Relaxed structures: Mg3Y3CuZnAl

In Mg3Y3CuZnAl, one Y atom in 9 was replaced by Sc, La or Lu. All runs used one cell of 27 atoms, in which the atoms and the lattice relaxed.

Mg3Y3CuZnAl (P-6), relaxed in r2SCAN:
{"group": "P-6", "cell": {"a": 7.477, "c": 4.196}, "sites": [["Al", "1f", "2/3", "1/3", 0.5], ["Cu", "1a", 0, 0, 0], ["Mg", "3k", 0.0001, 0.2397, 0.5], ["Y", "3j", 0.0047, 0.594, 0], ["Zn", "1d", "1/3", "2/3", 0.5]]}

Mg3Y3CuZnAl (started in P-6), relaxed in PBEsol:
{"group": "P3", "cell": {"a": 7.439, "c": 4.118}, "sites": [["Al", "1c", "2/3", "1/3", 0.4999], ["Cu", "1a", 0, 0, 0], ["Mg", "3d", 0.0001, 0.759, 0.5001], ["Y", "3d", 0.0062, 0.4105, 0], ["Zn", "1b", "1/3", "2/3", 0.4999]]}

Sc substituting for Y in Mg3Y3CuZnAl (P-6), 1 in 9, relaxed in r2SCAN:
27
Lattice="7.4689 -0.0121 4.1332 -3.7446 6.4922 4.1326 -3.724 -6.4808 4.1335" pbc="T T T"
Mg 0.899 -1.562 2.056
Mg -1.79 0.009 2.051
Mg 0.89 1.556 2.054
Cu 0.005 -0.013 4.131
Y -1.502 2.679 4.1
Y -1.531 -2.643 4.154
Y 3.046 -0.074 4.151
Zn -3.768 -2.179 6.116
Al 3.765 2.173 6.128
Mg -1.795 0.013 6.177
Mg 0.894 1.56 6.176
Al -3.733 2.172 6.198
Zn -0.016 4.32 6.2
Al 0.041 -4.321 6.272
Zn 3.716 -2.206 6.282
Mg 0.904 -1.574 6.26
Y 3.045 -0.018 8.247
Cu 3.739 -6.477 8.268
Sc 2.268 -3.856 8.274
Y -1.578 -2.6 8.252
Y -4.396 -0.03 8.268
Cu -0.026 0.045 8.269
Y -1.503 2.676 8.292
Y 2.172 3.833 8.259
Mg 0.905 -1.563 10.283
Mg -1.79 0.018 10.372
Mg 0.885 1.562 10.37

Sc substituting for Y in Mg3Y3CuZnAl (P-6), 1 in 9, relaxed in PBEsol:
27
Lattice="7.4412 -0.0118 4.046 -3.7307 6.4698 4.0456 -3.7107 -6.459 4.0467" pbc="T T T"
Mg 0.9 -1.576 2.01
Mg -1.792 0.002 1.999
Mg 0.897 1.556 2.02
Cu 0.002 -0.026 4.044
Y -1.496 2.675 3.988
Y -1.514 -2.629 4.08
Y 3.016 -0.112 4.069
Zn -3.754 -2.159 5.969
Mg -1.804 0.025 6.04
Mg 0.887 1.57 6.032
Al 3.748 2.168 5.953
Al -3.714 2.166 6.068
Zn -0.028 4.296 6.07
Al 0.037 -4.309 6.187
Zn 3.713 -2.2 6.168
Mg 0.902 -1.579 6.151
Sc 2.299 -3.849 8.1
Y -1.602 -2.558 8.074
Cu -7.429 0.012 8.092
Y -4.384 -0.035 8.102
Y 3.031 -0.006 8.059
Cu -0.033 0.06 8.094
Y -1.494 2.664 8.143
Y 2.161 3.819 8.076
Mg 0.908 -1.563 10.047
Mg -1.796 0.017 10.168
Mg 0.897 1.566 10.154

La substituting for Y in Mg3Y3CuZnAl (P-6), 1 in 9, relaxed in r2SCAN:
27
Lattice="7.52 0.004 4.2197 -3.7573 6.4958 4.2211 -3.7627 -6.4972 4.2184" pbc="T T T"
Mg 0.889 -1.553 2.117
Mg -1.802 -0.01 2.128
Mg 0.911 1.549 2.146
Y -1.561 -2.633 4.22
Cu -0.013 0.006 4.224
Y 3.059 -0.023 4.214
Cu -3.743 6.479 4.226
Y -1.51 2.66 4.261
Zn 3.784 -2.14 6.239
Al -0.017 -4.339 6.292
Mg 0.89 -1.543 6.282
Mg 0.902 1.551 6.347
Al -3.77 2.163 6.326
Zn 0.008 4.341 6.325
Zn -3.738 -2.14 6.424
Mg -1.803 -0.002 6.351
Al 3.741 2.157 6.37
La 2.263 -3.782 8.438
Y -1.56 -2.658 8.448
Y -4.483 -0.02 8.444
Cu 0.026 -0.038 8.43
Y 3.088 -0.032 8.441
Y -1.515 2.668 8.4
Y 2.2 3.87 8.431
Mg -1.804 -0.007 10.509
Mg 0.911 1.551 10.497
Mg 0.889 -1.544 10.589

La substituting for Y in Mg3Y3CuZnAl (P-6), 1 in 9, relaxed in PBEsol:
27
Lattice="7.4738 -0.0015 4.1383 -3.7391 6.4639 4.1399 -3.7352 -6.46 4.1374" pbc="T T T"
Mg 0.89 -1.553 2.077
Mg -1.802 -0.004 2.083
Mg 0.905 1.553 2.101
Y -1.565 -2.606 4.134
Cu -0.016 0.01 4.141
Y 3.035 -0.026 4.127
Cu -3.73 6.458 4.145
Y -1.487 2.643 4.189
Zn 3.756 -2.131 6.109
Al -0.012 -4.311 6.155
Mg 0.894 -1.546 6.154
Mg -1.801 -0.006 6.233
Mg 0.903 1.548 6.226
Al -3.752 2.152 6.206
Zn 0.009 4.319 6.205
Zn -3.713 -2.131 6.311
Al 3.72 2.141 6.263
Y -1.492 2.651 8.229
La 2.255 -3.757 8.275
Y -1.546 -2.639 8.289
Y 3.063 -0.055 8.283
Y -4.46 -0.031 8.283
Cu 0.027 -0.042 8.269
Y 2.179 3.86 8.27
Mg -1.802 -0.003 10.307
Mg 0.904 1.551 10.296
Mg 0.893 -1.549 10.391

Lu substituting for Y in Mg3Y3CuZnAl (P-6), 1 in 9, relaxed in r2SCAN:
27
Lattice="7.4561 -0.0087 4.1858 -3.7354 6.469 4.1855 -3.7204 -6.4604 4.1856" pbc="T T T"
Mg 0.897 -1.549 2.085
Mg -1.787 0.003 2.094
Mg 0.891 1.549 2.093
Y -1.546 -2.636 4.191
Cu 0.008 -0.009 4.184
Y 3.053 -0.042 4.193
Y -1.496 2.66 4.175
Zn -3.74 -2.161 6.249
Al 0.02 -4.308 6.3
Zn 3.718 -2.177 6.308
Mg 0.899 -1.557 6.298
Mg -1.788 0.002 6.265
Mg 0.892 1.55 6.269
Al -3.73 2.159 6.273
Al 3.739 2.158 6.262
Zn -0.006 4.31 6.276
Cu 3.722 -6.443 8.375
Lu 2.244 -3.823 8.378
Y -1.547 -2.616 8.366
Y -4.399 -0.025 8.371
Cu -0.011 0.016 8.371
Y 3.038 -0.035 8.364
Y -1.502 2.662 8.375
Y 2.171 3.833 8.372
Mg 0.898 -1.55 10.453
Mg -1.785 0.008 10.477
Mg 0.885 1.55 10.475

Lu substituting for Y in Mg3Y3CuZnAl (P-6), 1 in 9, relaxed in PBEsol:
27
Lattice="7.4219 -0.0085 4.1078 -3.7181 6.4378 4.1075 -3.7035 -6.4295 4.1076" pbc="T T T"
Mg 0.898 -1.553 2.044
Mg -1.789 0 2.057
Mg 0.895 1.549 2.058
Y -1.54 -2.615 4.115
Y 3.03 -0.058 4.117
Cu 0.008 -0.012 4.106
Y -1.48 2.649 4.09
Zn -3.721 -2.147 6.13
Mg -1.791 0.005 6.146
Mg 0.89 1.553 6.15
Al 3.719 2.148 6.138
Al 0.018 -4.288 6.192
Zn 3.705 -2.166 6.195
Mg 0.898 -1.558 6.184
Al -3.711 2.149 6.154
Zn -0.008 4.287 6.159
Cu 3.708 -6.416 8.218
Lu 2.254 -3.808 8.223
Y -1.55 -2.587 8.21
Y -4.384 -0.033 8.216
Cu -0.013 0.019 8.214
Y 3.017 -0.041 8.206
Y -1.486 2.65 8.224
Y 2.156 3.824 8.213
Mg 0.898 -1.549 10.256
Mg -1.788 0.007 10.282
Mg 0.89 1.551 10.278
